Relaxed structures: Ag

A uniaxial stress strained pure Ag along [11-20]. Positive strain is tensile. The atoms and the rest of the lattice relaxed, so that the only stress is the imposed one.

Ag (P63/mmc), relaxed in TM (VASP):
{"group": "P6_3/mmc", "cell": {"a": 2.88, "c": 9.364}, "sites": [["Ag", "2a", 0, 0, 0], ["Ag", "2c", "1/3", "2/3", 0.25]]}

Ag (P63/mmc), -2.4% uniaxial strain along [11-20], relaxed in r2SCAN (our DFT code):
{"group": "Cmcm", "cell": {"a": 2.84, "b": 5.096, "c": 9.498}, "sites": [["Ag", "4a", 0, 0, 0], ["Ag", "4c", 0, 0.3249, 0.25]]}

Ag (P63/mmc), -2.4% uniaxial strain along [11-20], relaxed in PBEsol (our DFT code):
{"group": "Cmcm", "cell": {"a": 2.804, "b": 5.03, "c": 9.394}, "sites": [["Ag", "4a", 0, 0, 0], ["Ag", "4c", 0, 0.3245, 0.25]]}

Ag (P63/mmc), -2.4% uniaxial strain along [11-20], relaxed in LDA (VASP):
{"group": "Cmcm", "cell": {"a": 2.768, "b": 4.97, "c": 9.286}, "sites": [["Ag", "4a", 0, 0, 0], ["Ag", "4c", 0, 0.3243, 0.25]]}

Ag (P63/mmc), -2.4% uniaxial strain along [11-20], relaxed in TM (VASP):
{"group": "Cmcm", "cell": {"a": 2.811, "b": 5.042, "c": 9.418}, "sites": [["Ag", "4a", 0, 0, 0], ["Ag", "4c", 0, 0.3243, 0.25]]}

Ag (P63/mmc), -2.4% uniaxial strain along [11-20], relaxed in r2SCAN+D3(BJ) (our DFT code):
{"group": "Cmcm", "cell": {"a": 2.816, "b": 5.053, "c": 9.422}, "sites": [["Ag", "4a", 0, 0, 0], ["Ag", "4c", 0, 0.3245, 0.25]]}

Ag (P63/mmc), -2.4% uniaxial strain along [11-20], relaxed in HSE06 (our DFT code):
{"group": "Cmcm", "cell": {"a": 2.838, "b": 5.101, "c": 9.73}, "sites": [["Ag", "4a", 0, 0, 0], ["Ag", "4c", 0, 0.3223, 0.25]]}

Ag (P63/mmc), -2.4% uniaxial strain along [11-20], relaxed in HISS (our DFT code):
{"group": "Cmcm", "cell": {"a": 2.838, "b": 5.103, "c": 9.735}, "sites": [["Ag", "4a", 0, 0, 0], ["Ag", "4c", 0, 0.3217, 0.25]]}

Ag (P63/mmc), -1.2% uniaxial strain along [11-20], relaxed in r2SCAN (our DFT code):
{"group": "Cmcm", "cell": {"a": 2.875, "b": 5.067, "c": 9.47}, "sites": [["Ag", "4a", 0, 0, 0], ["Ag", "4c", 0, 0.3292, 0.25]]}

Ag (P63/mmc), -1.2% uniaxial strain along [11-20], relaxed in PBEsol (our DFT code):
{"group": "Cmcm", "cell": {"a": 2.838, "b": 5.004, "c": 9.366}, "sites": [["Ag", "4a", 0, 0, 0], ["Ag", "4c", 0, 0.3288, 0.25]]}

Ag (P63/mmc), -1.2% uniaxial strain along [11-20], relaxed in LDA (VASP):
{"group": "Cmcm", "cell": {"a": 2.802, "b": 4.942, "c": 9.259}, "sites": [["Ag", "4a", 0, 0, 0], ["Ag", "4c", 0, 0.3287, 0.25]]}

Ag (P63/mmc), -1.2% uniaxial strain along [11-20], relaxed in TM (VASP):
{"group": "Cmcm", "cell": {"a": 2.845, "b": 5.015, "c": 9.39}, "sites": [["Ag", "4a", 0, 0, 0], ["Ag", "4c", 0, 0.3288, 0.25]]}

Ag (P63/mmc), -1.2% uniaxial strain along [11-20], relaxed in r2SCAN+D3(BJ) (our DFT code):
{"group": "Cmcm", "cell": {"a": 2.851, "b": 5.025, "c": 9.393}, "sites": [["Ag", "4a", 0, 0, 0], ["Ag", "4c", 0, 0.329, 0.25]]}

Ag (P63/mmc), -1.2% uniaxial strain along [11-20], relaxed in HSE06 (our DFT code):
{"group": "Cmcm", "cell": {"a": 2.873, "b": 5.076, "c": 9.71}, "sites": [["Ag", "4a", 0, 0, 0], ["Ag", "4c", 0, 0.3268, 0.25]]}

Ag (P63/mmc), -1.2% uniaxial strain along [11-20], relaxed in HISS (our DFT code):
{"group": "Cmcm", "cell": {"a": 2.873, "b": 5.076, "c": 9.717}, "sites": [["Ag", "4a", 0, 0, 0], ["Ag", "4c", 0, 0.3265, 0.25]]}

Ag (P63/mmc), +1.2% uniaxial strain along [11-20], relaxed in r2SCAN (our DFT code):
{"group": "Cmcm", "cell": {"a": 2.945, "b": 5.015, "c": 9.416}, "sites": [["Ag", "4a", 0, 0, 0], ["Ag", "4c", 0, 0.3374, 0.75]]}

Ag (P63/mmc), +1.2% uniaxial strain along [11-20], relaxed in PBEsol (our DFT code):
{"group": "Cmcm", "cell": {"a": 2.907, "b": 4.95, "c": 9.311}, "sites": [["Ag", "4a", 0, 0, 0], ["Ag", "4c", 0, 0.3377, 0.75]]}

Ag (P63/mmc), +1.2% uniaxial strain along [11-20], relaxed in LDA (VASP):
{"group": "Cmcm", "cell": {"a": 2.871, "b": 4.886, "c": 9.203}, "sites": [["Ag", "4a", 0, 0, 0], ["Ag", "4c", 0, 0.3378, 0.75]]}

Ag (P63/mmc), +1.2% uniaxial strain along [11-20], relaxed in TM (VASP):
{"group": "Cmcm", "cell": {"a": 2.914, "b": 4.962, "c": 9.338}, "sites": [["Ag", "4a", 0, 0, 0], ["Ag", "4c", 0, 0.3378, 0.75]]}

Ag (P63/mmc), +1.2% uniaxial strain along [11-20], relaxed in r2SCAN+D3(BJ) (our DFT code):
{"group": "Cmcm", "cell": {"a": 2.92, "b": 4.973, "c": 9.343}, "sites": [["Ag", "4a", 0, 0, 0], ["Ag", "4c", 0, 0.3376, 0.75]]}

Ag (P63/mmc), +1.2% uniaxial strain along [11-20], relaxed in HSE06 (our DFT code):
{"group": "Cmcm", "cell": {"a": 2.943, "b": 5.003, "c": 9.677}, "sites": [["Ag", "4a", 0, 0, 0], ["Ag", "4c", 0, 0.3393, 0.75]]}

Ag (P63/mmc), +1.2% uniaxial strain along [11-20], relaxed in HISS (our DFT code):
{"group": "Cmcm", "cell": {"a": 2.943, "b": 5.004, "c": 9.686}, "sites": [["Ag", "4a", 0, 0, 0], ["Ag", "4c", 0, 0.3395, 0.75]]}

Ag (P63/mmc), +2.4% uniaxial strain along [11-20], relaxed in r2SCAN (our DFT code):
{"group": "Cmcm", "cell": {"a": 2.98, "b": 4.989, "c": 9.387}, "sites": [["Ag", "4a", 0, 0, 0], ["Ag", "4c", 0, 0.3421, 0.75]]}

Ag (P63/mmc), +2.4% uniaxial strain along [11-20], relaxed in PBEsol (our DFT code):
{"group": "Cmcm", "cell": {"a": 2.942, "b": 4.922, "c": 9.285}, "sites": [["Ag", "4a", 0, 0, 0], ["Ag", "4c", 0, 0.3424, 0.75]]}

Ag (P63/mmc), +2.4% uniaxial strain along [11-20], relaxed in LDA (VASP):
{"group": "Cmcm", "cell": {"a": 2.905, "b": 4.858, "c": 9.176}, "sites": [["Ag", "4a", 0, 0, 0], ["Ag", "4c", 0, 0.3427, 0.75]]}

Ag (P63/mmc), +2.4% uniaxial strain along [11-20], relaxed in TM (VASP):
{"group": "Cmcm", "cell": {"a": 2.949, "b": 4.934, "c": 9.313}, "sites": [["Ag", "4a", 0, 0, 0], ["Ag", "4c", 0, 0.3431, 0.75]]}

Ag (P63/mmc), +2.4% uniaxial strain along [11-20], relaxed in r2SCAN+D3(BJ) (our DFT code):
{"group": "Cmcm", "cell": {"a": 2.955, "b": 4.946, "c": 9.315}, "sites": [["Ag", "4a", 0, 0, 0], ["Ag", "4c", 0, 0.3424, 0.75]]}

Ag (P63/mmc), +2.4% uniaxial strain along [11-20], relaxed in HSE06 (our DFT code):
{"group": "Cmcm", "cell": {"a": 2.978, "b": 4.971, "c": 9.646}, "sites": [["Ag", "4a", 0, 0, 0], ["Ag", "4c", 0, 0.3451, 0.75]]}

Ag (P63/mmc), +2.4% uniaxial strain along [11-20], relaxed in HISS (our DFT code):
{"group": "Cmcm", "cell": {"a": 2.978, "b": 4.969, "c": 9.657}, "sites": [["Ag", "4a", 0, 0, 0], ["Ag", "4c", 0, 0.3459, 0.75]]}

Ag (P63/mmc), +2.4% uniaxial strain along [11-20], other dimensions held, relaxed in r2SCAN (our DFT code):
{"group": "Cmcm", "cell": {"a": 2.98, "b": 5.04, "c": 9.445}, "sites": [["Ag", "4a", 0, 0, 0], ["Ag", "4c", 0, 0.3391, 0.75]]}

Ag (P63/mmc), +2.4% uniaxial strain along [11-20], other dimensions held, relaxed in PBEsol (our DFT code):
{"group": "Cmcm", "cell": {"a": 2.942, "b": 4.976, "c": 9.339}, "sites": [["Ag", "4a", 0, 0, 0], ["Ag", "4c", 0, 0.3392, 0.75]]}

Ag (P63/mmc), +2.4% uniaxial strain along [11-20], other dimensions held, relaxed in LDA (VASP):
{"group": "Cmcm", "cell": {"a": 2.905, "b": 4.913, "c": 9.231}, "sites": [["Ag", "4a", 0, 0, 0], ["Ag", "4c", 0, 0.3394, 0.75]]}

Ag (P63/mmc), +2.4% uniaxial strain along [11-20], other dimensions held, relaxed in TM (VASP):
{"group": "Cmcm", "cell": {"a": 2.949, "b": 4.988, "c": 9.364}, "sites": [["Ag", "4a", 0, 0, 0], ["Ag", "4c", 0, 0.3393, 0.75]]}

Ag (P63/mmc), +2.4% uniaxial strain along [11-20], other dimensions held, relaxed in r2SCAN+D3(BJ) (our DFT code):
{"group": "Cmcm", "cell": {"a": 2.955, "b": 4.998, "c": 9.37}, "sites": [["Ag", "4a", 0, 0, 0], ["Ag", "4c", 0, 0.3392, 0.75]]}

Ag (P63/mmc), +2.4% uniaxial strain along [11-20], other dimensions held, relaxed in HSE06 (our DFT code):
{"group": "Cmcm", "cell": {"a": 2.978, "b": 5.036, "c": 9.699}, "sites": [["Ag", "4a", 0, 0, 0], ["Ag", "4c", 0, 0.3402, 0.75]]}

Ag (P63/mmc), +2.4% uniaxial strain along [11-20], other dimensions held, relaxed in HISS (our DFT code):
{"group": "Cmcm", "cell": {"a": 2.978, "b": 5.037, "c": 9.708}, "sites": [["Ag", "4a", 0, 0, 0], ["Ag", "4c", 0, 0.3404, 0.75]]}
